Co4HfTaGe4 (Cmmm)

Co4HfTaGe4 was modelled from Co4HfZrSi4 (Cmmm; itself made from Co2ZrSi2 by substitution) by replacing Si by Ge, then replacing Zr by Ta.

VASP relaxed the cell in PBEsol, with PBE PAW potentials (Co, Ge_d, Hf_pv, Ta_pv), a 500 eV cutoff, Gaussian smearing of 0.1 eV. A copy was also relaxed with the machine-learned potential MACE-MPA-0, r2SCAN (GPAW) and PBE (GPAW).

Computing times, on virtual CPUs of a shared server
Method | k-points | One run
PBEsol (VASP) | 7×7×6 | not given
PBE (GPAW) | 7×7×6 | 2.7 min on 8 CPUs
r2SCAN (GPAW) | 7×7×6 | 6.2 min on 8 CPUs
MACE-MPA-0 | n/a | under 1 s on 1 CPU
One run is the wall time to compute the 10-atom cell from scratch, at fixed geometry with those k-points, plus any analysis of its bands, orbitals and charges, which differs between methods.

The density of states is a broadened average over interpolated bands, and can be 20% or more from the value at the Fermi level itself. The properties listed below are for a state with no moment on Co.

Property | PBEsol | MACE-MPA-0 | r2SCAN | PBE
Formation energy (eV/atom) | −0.322 | −0.244 | n/a | −0.233
Volume per atom (Å³) | 13.72 | 14.15 | 13.93 | 14.31
Bulk modulus (GPa) | n/a | 192 | n/a | n/a
Density of states at E_F (states/eV per atom) | 0.58 | n/a | 0.50 | 0.61

It has no band gap in PBEsol, and the states at the Fermi level are mainly Co d.

At 0 K, MACE-MPA-0 finds it unstable, with imaginary vibration at the zone centre (down to 45i cm⁻¹).

The crystal is orthorhombic (Cmmm). Its primitive cell in extended XYZ format, in Å:
10
Lattice="-3.1108 -4.6935 0 5.6301 0.0908 0 0 0 5.2478" pbc="T T T"
Ge 2.309 -1.727 0
Ge 0.21 -2.876 0
Ge -2.072 -4.125 2.624
Ge 4.591 -0.478 2.624
Co -1.555 -2.347 3.924
Co 2.815 0.045 3.924
Co 2.815 0.045 1.323
Co -1.555 -2.347 1.323
Ta 1.26 -2.301 2.624
Hf 0 0 0